Tetragonal CoCu5Al from first principles

The starting structure is that of Cu (Fm-3m), with 1/7 of the Cu replaced by Co and 1/7 of the Cu replaced by Al in one ordered arrangement.

Method
The geometry is from PBEsol (VASP, 500 eV cutoff) under symmetry constraints. Single-point runs followed with r2SCAN (VASP). Values from the machine-learned potential MACE-MPA-0 follow a separate relaxation.

Computing times, on virtual CPUs of a shared Intel Xeon server
Method | k-points | One run
PBEsol (VASP) | 15×15×15 | not given
r2SCAN (VASP) | 15×15×15 | not given
MACE-MPA-0 | n/a | under 1 s on 1 CPU
PBEsol+DMFT (w2dynamics) | 14×14×14 | 6.2 min on 16 CPUs
One run is the wall time to compute the 7-atom cell from scratch, at fixed geometry with those k-points, plus any analysis of its bands, orbitals and charges, which differs between methods. DMFT's k-points and times are for primitive cells, which can have fewer atoms, and one run covers its bands and all the iterations of its loop.

The density of states is a broadened average over interpolated bands, and can be 20% or more from the value at the Fermi level itself. The spins were started parallel, and another order may lie lower.

Structure
The crystal is tetragonal (I4mm). Its primitive cell in JSON:
{"lattice_angstrom": [[0.0, -2.6009, 0.0], [-2.6009, 0.0, 0.0], [1.3004, -1.3004, -12.0731]], "species": ["Al", "Co", "Cu", "Cu", "Cu", "Cu", "Cu"], "fractional": [[0.7148, 0.2852, 0.5703], [0.8596, 0.1404, 0.2809], [0.9989, 0.0011, 0.0023], [0.4283, 0.5717, 0.1433], [0.2884, 0.7116, 0.4232], [0.141, 0.859, 0.7181], [0.569, 0.431, 0.862]]}

Stability
At 0 K, MACE-MPA-0 finds no imaginary vibration at the zone centre.

Properties
Property | PBEsol | MACE-MPA-0 | r2SCAN
Formation energy (eV/atom) | 0.020 | 0.009 | n/a
Spin moment per atom (μB) | 0.22 | n/a | 0.25
Volume per atom (Å³) | 11.67 | 12.16 | n/a
Bulk modulus (GPa) | n/a | 135 | n/a
Density of states at E_F (states/eV per atom) | 0.59 | n/a | 0.36

It has no band gap in PBEsol, and the states at the Fermi level are mainly Co d and Cu d. Dynamical mean-field theory (PBEsol+DMFT in w2dynamics; U = 7.3 eV and J = 0.88 eV on Co d) describes the paramagnet at 600 K. Such results depend on U and J. The paramagnet is a metal whose quasiparticles are damped, so its mass enhancement is rough. It has a mass enhancement of 3.5 and unscreened d moments of up to 1.2 μB.